Relaxed structures: TaAu

The outermost plane of Au on both faces of a (101) film of TaAu was replaced by Cu, Pd or Hg. The film has 12 atoms in its cell. They relaxed, at the in-plane lattice that an earlier step gave it.

A (101) film of TaAu, about 8 Å thick ({221} on the underlying cubic axes), relaxed in PBEsol (VASP):
12
Lattice="8.9138 0 0 0 2.8694 0 0 0 20.4817" pbc="T T F"
Ta 7.05 1.435 6.861
Au 4.63 0 7.205
Au 2.11 1.435 7.734
Ta 8.656 0 8.526
Ta 6.001 1.435 9.312
Au 3.595 0 9.927
Au 1.164 1.435 10.555
Ta 7.672 0 11.17
Ta 5.017 1.435 11.956
Au 2.649 0 12.748
Au 0.129 1.435 13.277
Ta 6.622 0 13.621

A (101) film of TaAu, about 8 Å thick ({221} on the underlying cubic axes), with Cu for the outermost Au, relaxed in PBEsol (VASP):
12
Lattice="8.9138 0 0 0 2.8694 0 0 0 19.774" pbc="T T F"
Ta 6.899 1.435 6.555
Cu 4.576 0 7.099
Au 2.19 1.435 7.445
Ta 8.622 0 8.096
Ta 5.982 1.435 9.008
Au 3.614 0 9.613
Au 1.145 1.435 10.161
Ta 7.691 0 10.766
Ta 5.051 1.435 11.678
Au 2.569 0 12.329
Cu 0.183 1.435 12.675
Ta 6.773 0 13.219

A (101) film of TaAu, about 8 Å thick ({221} on the underlying cubic axes), with Pd for the outermost Au, relaxed in PBEsol (VASP):
12
Lattice="8.9138 0 0 0 2.8694 0 0 0 19.774" pbc="T T F"
Ta 7.027 1.435 6.504
Pd 4.734 0 6.981
Au 2.178 1.435 7.439
Ta 8.676 0 8.125
Ta 6.021 1.435 8.986
Au 3.611 0 9.571
Au 1.148 1.435 10.203
Ta 7.652 0 10.788
Ta 4.997 1.435 11.649
Au 2.581 0 12.335
Pd 0.025 1.435 12.793
Ta 6.646 0 13.27

A (101) film of TaAu, about 8 Å thick ({221} on the underlying cubic axes), with Hg for the outermost Au, relaxed in PBEsol (VASP):
12
Lattice="8.9138 0 0 0 2.8694 0 0 0 19.774" pbc="T T F"
Hg 4.599 0 6.537
Ta 7.303 1.435 6.579
Au 2.036 1.435 7.182
Ta 8.817 0 8.308
Ta 6.076 1.435 8.938
Au 3.56 0 9.367
Au 1.199 1.435 10.407
Ta 7.597 0 10.836
Ta 4.856 1.435 11.466
Au 2.723 0 12.592
Ta 6.37 0 13.195
Hg 0.16 1.435 13.237
